Relaxed structures: W3MoS5Te3

One point defect at a time was put into W3MoS5Te3: S vacancy (site 1 of 5); S vacancy (site 2 of 5); S interstitial. The perfect cell has 24 atoms. Its lattice was held, and the atoms relaxed.

A neutral S vacancy (site 1 of 5) in W3MoS5Te3 (Pm), 24-atom cell, relaxed in r2SCAN+rVV10:
23
Lattice="5.7023 -3.299 -0.0092 -5.7023 -3.299 0.0092 0.0212 -3.299 -13.2923" pbc="T T T"
Te -0.971 -8.252 -11.965
Te -0.971 -4.944 -11.965
S 1.865 -6.598 -11.552
S -3.837 -6.598 -11.547
W 0.963 -8.248 -10.067
W -1.969 -6.598 -10.063
W 3.732 -6.598 -10.067
W 0.963 -4.948 -10.067
Te -0.97 -4.95 -8.186
Te 4.732 -4.947 -8.195
Te 1.875 -6.598 -8.107
Te 1.878 -3.299 -8.108
S -1.852 -6.598 -4.765
S -4.716 -4.973 -4.818
S 0.986 -4.924 -4.828
S -1.83 -3.299 -4.828
Mo -0.922 -4.941 -3.297
W -3.736 -3.299 -3.31
W 1.966 -3.299 -3.316
Mo -0.922 -1.657 -3.297
S 1.034 -4.951 -1.799
S -1.88 -3.299 -1.787
S 1.034 -1.647 -1.799

A neutral S vacancy (site 1 of 5) in W3MoS5Te3 (Pm), 24-atom cell, relaxed in rVV10:
23
Lattice="5.7859 -3.3495 -0.0078 -5.7859 -3.3495 0.0078 0.0182 -3.3495 -13.2979" pbc="T T T"
Te -0.985 -8.38 -12.015
Te -0.985 -5.018 -12.015
S -3.891 -6.699 -11.582
S 1.893 -6.699 -11.586
W 0.978 -8.375 -10.08
W -1.997 -6.699 -10.077
W 3.786 -6.699 -10.078
W 0.978 -5.023 -10.08
Te -0.984 -5.026 -8.164
Te 4.802 -5.023 -8.172
Te 1.902 -6.699 -8.082
Te 1.906 -3.35 -8.083
S -1.882 -6.699 -4.775
S -4.787 -5.048 -4.832
S 0.999 -5 -4.84
S -1.864 -3.35 -4.843
Mo -0.94 -5.014 -3.29
W -3.796 -3.35 -3.303
W 1.992 -3.35 -3.306
Mo -0.94 -1.685 -3.29
S 1.044 -5.027 -1.772
S -1.914 -3.35 -1.763
S 1.044 -1.672 -1.772

A neutral S vacancy (site 2 of 5) in W3MoS5Te3 (Pm), 24-atom cell, spin-polarized, relaxed in r2SCAN+rVV10:
23
Lattice="5.7023 -3.299 -0.0092 -5.7023 -3.299 0.0092 0.0212 -3.299 -13.2923" pbc="T T T"
Te -0.941 -8.25 -11.945
Te -0.941 -4.946 -11.945
S -3.81 -6.598 -11.527
S 1.893 -6.598 -11.535
W 0.991 -8.248 -10.047
W -1.941 -6.598 -10.046
W 3.761 -6.598 -10.05
W 0.991 -4.948 -10.047
Te -0.943 -4.951 -8.169
Te 4.759 -4.946 -8.178
Te 1.904 -6.598 -8.089
Te 1.907 -3.299 -8.088
S 0.989 -4.95 -4.824
S -4.713 -4.947 -4.814
S -1.91 -3.299 -4.838
Mo -0.951 -4.941 -3.321
W -3.77 -3.299 -3.309
W 1.931 -3.299 -3.313
Mo -0.951 -1.657 -3.321
S 3.819 -3.299 -1.866
S 0.969 -4.926 -1.796
S -1.863 -3.299 -1.796
S 0.969 -1.672 -1.796

A neutral S vacancy (site 2 of 5) in W3MoS5Te3 (Pm), 24-atom cell, spin-polarized, relaxed in rVV10:
23
Lattice="5.7859 -3.3495 -0.0078 -5.7859 -3.3495 0.0078 0.0182 -3.3495 -13.2979" pbc="T T T"
Te -0.961 -8.376 -11.995
Te -0.961 -5.022 -11.995
S -3.871 -6.699 -11.561
S 1.916 -6.699 -11.568
W 1.001 -8.374 -10.061
W -1.975 -6.699 -10.06
W 3.811 -6.699 -10.062
W 1.001 -5.024 -10.061
Te 4.823 -5.022 -8.155
Te 1.926 -6.699 -8.066
Te -0.963 -5.027 -8.147
Te 1.929 -3.35 -8.064
S -1.935 -3.35 -4.854
S -4.782 -5.024 -4.83
S 1.004 -5.024 -4.838
Mo -0.962 -5.012 -3.315
W -3.823 -3.35 -3.306
W 1.961 -3.35 -3.308
Mo -0.962 -1.687 -3.315
S 0.988 -5.003 -1.771
S -1.891 -3.35 -1.772
S 3.879 -3.35 -1.847
S 0.988 -1.696 -1.771

A neutral S interstitial in W3MoS5Te3 (Pm), 24-atom cell, relaxed in r2SCAN+rVV10:
25
Lattice="5.7023 -3.299 -0.0092 -5.7023 -3.299 0.0092 0.0212 -3.299 -13.2923" pbc="T T T"
Te -0.908 -8.223 -12.274
Te -0.908 -4.958 -12.274
S 1.953 -6.59 -11.973
S -3.731 -6.59 -11.929
W 1.04 -8.27 -10.456
W 3.84 -6.59 -10.452
W 1.04 -4.91 -10.456
W -1.898 -6.59 -10.373
S 1.94 -6.59 -9.113
Te 4.825 -4.953 -8.527
Te -0.877 -4.928 -8.518
Te 1.933 -3.291 -8.441
Te 2.027 -6.59 -6.81
S -1.904 -6.59 -4.649
S 0.932 -4.902 -4.605
S -1.847 -3.291 -4.589
S 0.932 -1.681 -4.605
Mo -0.949 -4.942 -3.096
W -3.79 -3.291 -3.124
W 1.912 -3.291 -3.113
Mo -0.949 -1.641 -3.096
S 0.989 -4.949 -1.602
S -1.921 -3.291 -1.608
S 3.791 -3.291 -1.614
S 0.989 -1.633 -1.602

A neutral S interstitial in W3MoS5Te3 (Pm), 24-atom cell, relaxed in rVV10:
25
Lattice="5.7859 -3.3495 -0.0078 -5.7859 -3.3495 0.0078 0.0182 -3.3495 -13.2979" pbc="T T T"
Te -0.929 -8.346 -12.297
Te -0.929 -5.036 -12.297
S -3.788 -6.691 -11.95
S 1.976 -6.691 -11.988
W 1.045 -8.411 -10.455
W 1.045 -4.971 -10.455
W -1.934 -6.691 -10.361
W 3.902 -6.691 -10.448
S 1.959 -6.691 -9.123
Te -0.897 -5.004 -8.472
Te 4.889 -5.029 -8.48
Te 1.955 -3.342 -8.39
Te 2.025 -6.691 -6.79
S -1.926 -6.691 -4.684
S 0.946 -4.967 -4.633
S -1.856 -3.342 -4.621
S 0.946 -1.716 -4.633
Mo -0.957 -5.016 -3.108
W -3.84 -3.342 -3.141
W 1.945 -3.342 -3.123
Mo -0.957 -1.667 -3.108
S 1.011 -5.027 -1.597
S -1.948 -3.342 -1.608
S 3.851 -3.342 -1.611
S 1.011 -1.656 -1.597
